Relaxed structures: FeCoPt6Ni6

In FeCoPt6Ni6, every Fe atom was replaced by Mn or Pd. Each began in the structure of FeCoPt6Ni6, and the atoms and the lattice relaxed within its symmetry.

FeCoPt6Ni6 (Cm), spin-polarized, relaxed in PBEsol:
{"group": "Cm", "cell": {"a": 29.423, "b": 2.659, "c": 4.588, "beta": 92.81}, "sites": [["Co", "2a", 0.2086, 0.5, 0.5697], ["Fe", "2a", 0.208, 0, 0.0701], ["Ni", "2a", 0.1438, 0.5, 0.2159], ["Ni", "2a", 0.1441, 0, 0.7112], ["Ni", "2a", 0.4351, 0, 0.1455], ["Ni", "2a", 0.4352, 0.5, 0.6447], ["Ni", "2a", 0.4982, 0, 0.4997], ["Ni", "2a", 0.4984, 0.5, 0.999], ["Pt", "2a", 0.0705, 0, 0.3562], ["Pt", "2a", 0.071, 0.5, 0.8563], ["Pt", "2a", 0.2802, 0, 0.4284], ["Pt", "2a", 0.2802, 0.5, 0.9278], ["Pt", "2a", 0.3631, 0.5, 0.2876], ["Pt", "2a", 0.3635, 0, 0.7878]]}

MnCoPt6Ni6 (Cm), spin-polarized, relaxed in r2SCAN:
{"group": "Cm", "cell": {"a": 29.759, "b": 2.698, "c": 4.62, "beta": 92.02}, "sites": [["Co", "2a", 0.2909, 0, 0.4203], ["Mn", "2a", 0.2925, 0.5, 0.9217], ["Ni", "2a", 0.0018, 0, 0.0021], ["Ni", "2a", 0.0019, 0.5, 0.5066], ["Ni", "2a", 0.0645, 0, 0.3544], ["Ni", "2a", 0.065, 0.5, 0.8545], ["Ni", "2a", 0.356, 0.5, 0.3141], ["Ni", "2a", 0.3582, 0, 0.793], ["Pt", "2a", 0.1352, 0.5, 0.2054], ["Pt", "2a", 0.1358, 0, 0.7051], ["Pt", "2a", 0.2188, 0, 0.0587], ["Pt", "2a", 0.2198, 0.5, 0.5569], ["Pt", "2a", 0.4292, 0, 0.1535], ["Pt", "2a", 0.4303, 0.5, 0.6536]]}

CoPdPt6Ni6 (Cm), spin-polarized, relaxed in r2SCAN:
{"group": "Cm", "cell": {"a": 29.963, "b": 2.689, "c": 4.642, "beta": 92.79}, "sites": [["Co", "2a", 0.2903, 0, 0.429], ["Ni", "2a", 0.0018, 0.5, 0.4919], ["Ni", "2a", 0.0019, 0, 0.0064], ["Ni", "2a", 0.0641, 0.5, 0.8558], ["Ni", "2a", 0.0655, 0, 0.357], ["Ni", "2a", 0.3584, 0.5, 0.3027], ["Ni", "2a", 0.3597, 0, 0.7717], ["Pd", "2a", 0.2939, 0.5, 0.9309], ["Pt", "2a", 0.1345, 0, 0.7119], ["Pt", "2a", 0.1353, 0.5, 0.2119], ["Pt", "2a", 0.2165, 0, 0.0725], ["Pt", "2a", 0.2177, 0.5, 0.5706], ["Pt", "2a", 0.4299, 0, 0.1436], ["Pt", "2a", 0.4304, 0.5, 0.6441]]}
